Sr4AuInN2 (Amm2)

The starting structure is that of Ca2AuN (Cmcm), with half of the Au replaced by In and Ca replaced by Sr in one ordered arrangement.

The geometry is from PBEsol (VASP, 520 eV cutoff) under symmetry constraints. Single-point runs followed with LAK (VASP). Values from the machine-learned potential SevenNet-l3i5 follow a separate relaxation.

Computing times, on virtual CPUs of a shared server
Method | k-points | One run
PBEsol (VASP) | 10×7×10 | 3 min on 6 CPUs
LAK (VASP) | 10×7×10 | 5.4 min on 8 CPUs
SevenNet-l3i5 | n/a | under 1 s on 1 CPU
One run is the wall time to compute the 8-atom cell from scratch, at fixed geometry with those k-points, plus any analysis of its bands, orbitals and charges, which differs between methods.

The density of states is a broadened average over interpolated bands, and can be 20% or more from the value at the Fermi level itself.

The crystal is orthorhombic, Amm2 (No. 38), with a = 5.229 Å, b = 3.722 Å, c = 19.844 Å. Its sites are N 2b (1/2, 0, 0.1957), 2a (0, 0, 0.8051); Sr 2a (0, 0, 0.3923), 2b (1/2, 0, 0.6095), 2a (0, 0, 0.2157), 2b (1/2, 0, 0.7856); In 2b (1/2, 0, 0.9683); Au 2a (0, 0, 0.0279).

Property | Method and value
Formation energy (eV/atom) | PBEsol gives −0.601, SevenNet-l3i5 gives −0.584
Volume per atom (Å³) | PBEsol gives 24.14, SevenNet-l3i5 gives 25.42
Bulk modulus (GPa) | SevenNet-l3i5 gives 40
Density of states at E_F (states/eV per atom) | PBEsol gives 0.28, LAK gives 0.20

It has no band gap in PBEsol.

At 0 K, SevenNet-l3i5 finds it unstable, with imaginary vibration in a supercell of 64 atoms (down to 31i cm⁻¹).